Relaxed structures: SnGe7

In SnGe7, one Ge atom in 28 (site 6 of 7) was replaced by Ga or Sb. All runs used one cell of 32 atoms, in which the atoms and the lattice relaxed.

Ga substituting for Ge (site 6 of 7) in SnGe7 (R3m), 1 in 28, relaxed in r2SCAN:
{"group": "R3m", "cell": {"a": 8.175, "c": 40.298}, "sites": [["Ga", "3a", 0, 0, 0.2513], ["Ge", "3a", 0, 0, 0.0597], ["Ge", "3a", 0, 0, 0.3119], ["Ge", "3a", 0, 0, 0.5045], ["Ge", "3a", 0, 0, 0.5654], ["Ge", "3a", 0, 0, 0.7463], ["Ge", "3a", 0, 0, 0.9984], ["Ge", "9b", 0.0008, 0.5004, 0.3122], ["Ge", "9b", 0.0019, 0.501, 0.9987], ["Ge", "9b", 0.0022, 0.5011, 0.5048], ["Ge", "9b", 0.1667, 0.3334, 0.0797], ["Ge", "9b", 0.167, 0.334, 0.3932], ["Ge", "9b", 0.1686, 0.3372, 0.5841], ["Ge", "9b", 0.1689, 0.3378, 0.8987], ["Sn", "3a", 0, 0, 0.8116], ["Sn", "9b", 0.0011, 0.5005, 0.8122]]}

Ga substituting for Ge (site 6 of 7) in SnGe7 (R3m), 1 in 28, relaxed in PBEsol:
{"group": "R3m", "cell": {"a": 8.168, "c": 40.274}, "sites": [["Ga", "3a", 0, 0, 0.7487], ["Ge", "3a", 0, 0, 0.0016], ["Ge", "3a", 0, 0, 0.2538], ["Ge", "3a", 0, 0, 0.4345], ["Ge", "3a", 0, 0, 0.4954], ["Ge", "3a", 0, 0, 0.6881], ["Ge", "3a", 0, 0, 0.9403], ["Ge", "9b", 0.0006, 0.5003, 0.9401], ["Ge", "9b", 0.0039, 0.502, 0.7493], ["Ge", "9b", 0.0048, 0.5024, 0.4345], ["Ge", "9b", 0.1667, 0.3333, 0.587], ["Ge", "9b", 0.1671, 0.3342, 0.0212], ["Ge", "9b", 0.1676, 0.3353, 0.3346], ["Ge", "9b", 0.1678, 0.3356, 0.8285], ["Sn", "3a", 0, 0, 0.1886], ["Sn", "9b", 0.1672, 0.3345, 0.5212]]}

Sb substituting for Ge (site 6 of 7) in SnGe7 (R3m), 1 in 28, relaxed in r2SCAN:
{"group": "R3m", "cell": {"a": 8.263, "c": 40.456}, "sites": [["Ge", "3a", 0, 0, 0.0007], ["Ge", "3a", 0, 0, 0.254], ["Ge", "3a", 0, 0, 0.4356], ["Ge", "3a", 0, 0, 0.4963], ["Ge", "3a", 0, 0, 0.6836], ["Ge", "3a", 0, 0, 0.9395], ["Ge", "9b", 0.0002, 0.5001, 0.9395], ["Ge", "9b", 0.0014, 0.5007, 0.6871], ["Ge", "9b", 0.0039, 0.5019, 0.0005], ["Ge", "9b", 0.1667, 0.3335, 0.5869], ["Ge", "9b", 0.1674, 0.3348, 0.8306], ["Ge", "9b", 0.1681, 0.3361, 0.0816], ["Ge", "9b", 0.1772, 0.3543, 0.7701], ["Sb", "3a", 0, 0, 0.7491], ["Sn", "3a", 0, 0, 0.1887], ["Sn", "9b", 0.0012, 0.5006, 0.1878]]}

Sb substituting for Ge (site 6 of 7) in SnGe7 (R3m), 1 in 28, relaxed in PBEsol:
{"group": "R3m", "cell": {"a": 8.251, "c": 40.425}, "sites": [["Ge", "3a", 0, 0, 0.0006], ["Ge", "3a", 0, 0, 0.254], ["Ge", "3a", 0, 0, 0.4356], ["Ge", "3a", 0, 0, 0.4963], ["Ge", "3a", 0, 0, 0.6835], ["Ge", "3a", 0, 0, 0.9394], ["Ge", "9b", 0.0001, 0.5001, 0.9394], ["Ge", "9b", 0.0014, 0.5007, 0.6871], ["Ge", "9b", 0.0041, 0.502, 0.0005], ["Ge", "9b", 0.1667, 0.3334, 0.587], ["Ge", "9b", 0.1673, 0.3346, 0.8307], ["Ge", "9b", 0.1683, 0.3366, 0.0816], ["Ge", "9b", 0.1773, 0.3545, 0.7701], ["Sb", "3a", 0, 0, 0.7491], ["Sn", "3a", 0, 0, 0.1888], ["Sn", "9b", 0.0014, 0.5007, 0.1879]]}
